Relaxed structures: HfZr4TiN6

One point defect at a time was put into HfZr4TiN6: N vacancy (site 6 of 6); Zr vacancy (site 2 of 4). The perfect cell has 36 atoms. Its lattice was held, and the atoms relaxed.

HfZr4TiN6 (P3m1), relaxed in r2SCAN+SOC:
{"group": "P3m1", "cell": {"a": 3.201, "c": 15.647}, "sites": [["Hf", "1c", "2/3", "1/3", 0.9244], ["N", "1a", 0, 0, 0.0045], ["N", "1a", 0, 0, 0.4983], ["N", "1b", "1/3", "2/3", 0.327], ["N", "1b", "1/3", "2/3", 0.8435], ["N", "1c", "2/3", "1/3", 0.1572], ["N", "1c", "2/3", "1/3", 0.6689], ["Ti", "1b", "1/3", "2/3", 0.084], ["Zr", "1a", 0, 0, 0.2409], ["Zr", "1a", 0, 0, 0.7539], ["Zr", "1b", "1/3", "2/3", 0.5839], ["Zr", "1c", "2/3", "1/3", 0.4135]]}

A neutral N vacancy (site 6 of 6) in HfZr4TiN6 (P3m1), 36-atom cell, relaxed in r2SCAN:
{"group": "P31m", "cell": {"a": 5.546, "c": 15.644}, "sites": [["Hf", "3c", 0, 0.6564, 0.9257], ["N", "1a", 0, 0, 0.3268], ["N", "2b", "1/3", "2/3", 0.3264], ["N", "2b", "1/3", "2/3", 0.8433], ["N", "3c", 0, 0.3317, 0.4987], ["N", "3c", 0, 0.3337, 0.0057], ["N", "3c", 0, 0.6673, 0.6682], ["N", "3c", 0, 0.6687, 0.1577], ["Ti", "1a", 0, 0, 0.0811], ["Ti", "2b", "1/3", "2/3", 0.0821], ["Zr", "1a", 0, 0, 0.5846], ["Zr", "2b", "1/3", "2/3", 0.5847], ["Zr", "3c", 0, 0.3336, 0.242], ["Zr", "3c", 0, 0.3413, 0.7538], ["Zr", "3c", 0, 0.6657, 0.4124]]}

A neutral N vacancy (site 6 of 6) in HfZr4TiN6 (P3m1), 36-atom cell, relaxed in PBEsol:
{"group": "P31m", "cell": {"a": 5.505, "c": 15.539}, "sites": [["Hf", "3c", 0, 0.6554, 0.9259], ["N", "1a", 0, 0, 0.3269], ["N", "2b", "1/3", "2/3", 0.3266], ["N", "2b", "1/3", "2/3", 0.8425], ["N", "3c", 0, 0.3315, 0.4985], ["N", "3c", 0, 0.3331, 0.0062], ["N", "3c", 0, 0.6678, 0.6688], ["N", "3c", 0, 0.6687, 0.1573], ["Ti", "1a", 0, 0, 0.081], ["Ti", "2b", "1/3", "2/3", 0.0824], ["Zr", "1a", 0, 0, 0.5848], ["Zr", "2b", "1/3", "2/3", 0.5843], ["Zr", "3c", 0, 0.3335, 0.2421], ["Zr", "3c", 0, 0.3435, 0.7533], ["Zr", "3c", 0, 0.666, 0.4124]]}

A neutral N vacancy (site 6 of 6) in HfZr4TiN6 (P3m1), 36-atom cell, relaxed in r2SCAN+SOC:
{"group": "P31m", "cell": {"a": 5.545, "c": 15.647}, "sites": [["Hf", "3c", 0, 0.6565, 0.9257], ["N", "1a", 0, 0, 0.3268], ["N", "2b", "1/3", "2/3", 0.3263], ["N", "2b", "1/3", "2/3", 0.8434], ["N", "3c", 0, 0.3317, 0.4987], ["N", "3c", 0, 0.3337, 0.0056], ["N", "3c", 0, 0.6673, 0.6682], ["N", "3c", 0, 0.6687, 0.1576], ["Ti", "1a", 0, 0, 0.0811], ["Ti", "2b", "1/3", "2/3", 0.0821], ["Zr", "1a", 0, 0, 0.5846], ["Zr", "2b", "1/3", "2/3", 0.5848], ["Zr", "3c", 0, 0.3336, 0.242], ["Zr", "3c", 0, 0.3412, 0.7538], ["Zr", "3c", 0, 0.6657, 0.4124]]}

A neutral Zr vacancy (site 2 of 4) in HfZr4TiN6 (P3m1), 36-atom cell, relaxed in r2SCAN:
{"group": "P31m", "cell": {"a": 5.546, "c": 15.644}, "sites": [["Hf", "1a", 0, 0, 0.9245], ["Hf", "2b", "1/3", "2/3", 0.9246], ["N", "1a", 0, 0, 0.1572], ["N", "1a", 0, 0, 0.6685], ["N", "2b", "1/3", "2/3", 0.1594], ["N", "2b", "1/3", "2/3", 0.6673], ["N", "3c", 0, 0.3347, 0.8425], ["N", "3c", 0, 0.3492, 0.3252], ["N", "3c", 0, 0.6514, 0.5003], ["N", "3c", 0, 0.6667, 0.0053], ["Ti", "3c", 0, 0.3292, 0.0843], ["Zr", "2b", "1/3", "2/3", 0.4133], ["Zr", "3c", 0, 0.3211, 0.5809], ["Zr", "3c", 0, 0.6721, 0.7529], ["Zr", "3c", 0, 0.6756, 0.2443]]}

A neutral Zr vacancy (site 2 of 4) in HfZr4TiN6 (P3m1), 36-atom cell, relaxed in PBEsol:
{"group": "P31m", "cell": {"a": 5.505, "c": 15.539}, "sites": [["Hf", "1a", 0, 0, 0.9244], ["Hf", "2b", "1/3", "2/3", 0.9246], ["N", "1a", 0, 0, 0.1568], ["N", "1a", 0, 0, 0.6689], ["N", "2b", "1/3", "2/3", 0.1591], ["N", "2b", "1/3", "2/3", 0.6672], ["N", "3c", 0, 0.3343, 0.8418], ["N", "3c", 0, 0.3469, 0.3255], ["N", "3c", 0, 0.6536, 0.5], ["N", "3c", 0, 0.6664, 0.0064], ["Ti", "3c", 0, 0.3303, 0.0841], ["Zr", "2b", "1/3", "2/3", 0.4132], ["Zr", "3c", 0, 0.3225, 0.5809], ["Zr", "3c", 0, 0.6702, 0.753], ["Zr", "3c", 0, 0.6752, 0.2444]]}

A neutral Zr vacancy (site 2 of 4) in HfZr4TiN6 (P3m1), 36-atom cell, relaxed in r2SCAN+SOC:
{"group": "P31m", "cell": {"a": 5.545, "c": 15.647}, "sites": [["Hf", "1a", 0, 0, 0.9245], ["Hf", "2b", "1/3", "2/3", 0.9246], ["N", "1a", 0, 0, 0.1572], ["N", "1a", 0, 0, 0.6685], ["N", "2b", "1/3", "2/3", 0.1594], ["N", "2b", "1/3", "2/3", 0.6674], ["N", "3c", 0, 0.3347, 0.8426], ["N", "3c", 0, 0.3492, 0.3252], ["N", "3c", 0, 0.6514, 0.5003], ["N", "3c", 0, 0.6668, 0.0052], ["Ti", "3c", 0, 0.3291, 0.0843], ["Zr", "2b", "1/3", "2/3", 0.4133], ["Zr", "3c", 0, 0.3211, 0.5809], ["Zr", "3c", 0, 0.6721, 0.7529], ["Zr", "3c", 0, 0.6756, 0.2443]]}
